Computed properties of Ge3Sn2S2Te3 (R3m)

Ge3Sn2S2Te3 was built from Pb3Sn2S2Te3 (R3m; itself made from PbTe by substitution) by replacing Pb by Mg, then replacing Mg by Ge.

The geometry is from r2SCAN (VASP, 500 eV cutoff) under symmetry constraints. Single-point runs followed with the hybrid HSE06 (VASP). Values from PBEsol (VASP) follow a separate relaxation.

Computing times, on virtual CPUs of a shared Intel Xeon server
Method | k-points | One run
r2SCAN (VASP) | 9×9×9 | 3.5 min on 8 CPUs
PBEsol (VASP) | 9×9×9 | 4 min on 4 CPUs
MVS (VASP) | 9×9×9 | 3.7 min on 8 CPUs
B1WC (VASP) | 4×4×4 | 22 min on 16 CPUs
HSE06 (VASP) | 5×5×5 | 1.7 h on 16 CPUs
One run is the wall time to compute the 10-atom cell from scratch, at fixed geometry with those k-points, plus any analysis of its bands, orbitals and charges, which differs between methods. Semilocal runs correct the energies, forces and stresses of B1WC (VASP) for a coarse k-mesh, and a single run's time leaves them out.

Spin-orbit coupling is left out of the properties listed below, though the crystal holds Te. The formation energy's elemental references include the S8 molecule.

Band gap (eV): r2SCAN gives 0.26, HSE06 gives 0.37, PBEsol gives 0.12
Formation energy (eV/atom): r2SCAN gives −0.140, PBEsol gives −0.207
Volume per atom (Å³): r2SCAN gives 26.94, PBEsol gives 25.06

The hybrid B1WC in the program VASP disagrees on the band gap, giving 0.63 eV.

At 0 K, the machine-learned potential PET-OMat-S finds no imaginary vibration in a supercell of 40 atoms.

{"space_group": "R3m (No. 160, hexagonal axes)", "abc_angstrom": [4.136, 4.136, 54.571], "angles": [90, 90, 120], "sites": [["S", "3a", 0, 0, 0.6045], ["S", "3a", 0, 0, 0.4034], ["Sn", "3a", 0, 0, 0.2951], ["Sn", "3a", 0, 0, 0.4948], ["Te", "3a", 0, 0, 0.0068], ["Te", "3a", 0, 0, 0.2075], ["Te", "3a", 0, 0, 0.7959], ["Ge", "3a", 0, 0, 0.9014], ["Ge", "3a", 0, 0, 0.0898], ["Ge", "3a", 0, 0, 0.7008]]}

Ge has 3 S at 2.62 to 3.11 and 3 Te at 2.81 to 3.22 Å.